Relaxed structures: GaVC2

Films of GaVC2 with (11-20) faces were cut to different thicknesses. Each has the bulk's composition, and bare surfaces. Indices refer to the conventional cell of the ordered crystal (R3m). On the cubic axes of the simpler crystal in which V and Ga aren't told apart, (11-20) is of the type {110}. The in-plane lattice was held at the bulk's, and all atoms relaxed.

The (11-20) surface of GaVC2 (R3m), 6.5 Å film, relaxed in PBEsol (GPAW):
16
Lattice="5.5071 0.0007 0 -1.961 5.3425 0 0 0 17.8942" pbc="T T F"
C -0.771 2.724 6.392
V 0.892 3.353 6.453
C 0.679 5.206 6.663
Ga 4.409 0.813 6.813
C 1.67 2.596 8.047
Ga 3.648 3.359 8.012
C 0.083 0.009 8.181
V 1.802 0.64 8.191
C -0.898 2.68 9.713
V 0.821 3.312 9.704
C 0.689 5.268 9.847
Ga 4.629 0.688 9.882
Ga 3.428 3.485 11.081
C 1.659 2.535 11.231
V 1.872 0.682 11.441
C 0.21 0.053 11.502

The (11-20) surface of GaVC2 (R3m), 9.8 Å film, relaxed in PBEsol (GPAW):
24
Lattice="5.5071 0.0007 0 -1.961 5.3425 0 0 0 21.157" pbc="T T F"
C -0.771 2.748 6.395
V 0.892 3.36 6.472
C 0.688 5.212 6.638
Ga 4.412 0.828 6.772
Ga 3.65 3.366 8.039
C 0.089 0.017 8.127
C 1.679 2.603 8.084
V 1.799 0.651 8.161
C -0.896 2.681 9.702
V 0.811 3.318 9.716
Ga 4.612 0.656 9.811
C 0.671 5.283 9.83
C 1.652 2.612 11.327
Ga 3.631 3.327 11.346
V 1.791 0.647 11.441
C 0.084 0.009 11.455
C -0.892 2.688 13.03
V 0.819 3.322 12.996
Ga 4.631 0.695 13.118
C 0.698 5.275 13.073
Ga 3.432 3.5 14.385
C 1.669 2.541 14.519
V 1.873 0.688 14.685
C 0.209 0.077 14.762
